Relaxed structures: InGaSSe

In InGaSSe, a fraction x of the Ga atoms was replaced by Al. Every composition used one cell of 24 atoms with 6 of these sites, and the atoms and the lattice relaxed.

InGaSSe (P3m1), relaxed in PBE+D3(BJ):
{"group": "P3m1", "cell": {"a": 3.811, "c": 16.044}, "sites": [["Ga", "1b", "1/3", "2/3", 0.0775], ["Ga", "1c", "2/3", "1/3", 0.5935], ["In", "1b", "1/3", "2/3", 0.9141], ["In", "1c", "2/3", "1/3", 0.4301], ["S", "1a", 0, 0, 0.8377], ["S", "1b", "1/3", "2/3", 0.6549], ["Se", "1a", 0, 0, 0.15], ["Se", "1b", "1/3", "2/3", 0.3422]]}

InAlSSe (P3m1), relaxed in PBE+D3(BJ):
{"group": "P3m1", "cell": {"a": 3.783, "c": 16.166}, "sites": [["Al", "1b", "1/3", "2/3", 0.4048], ["Al", "1c", "2/3", "1/3", 0.9207], ["In", "1b", "1/3", "2/3", 0.5692], ["In", "1c", "2/3", "1/3", 0.0855], ["S", "1a", 0, 0, 0.1635], ["S", "1c", "2/3", "1/3", 0.3473], ["Se", "1a", 0, 0, 0.8507], ["Se", "1c", "2/3", "1/3", 0.6582]]}
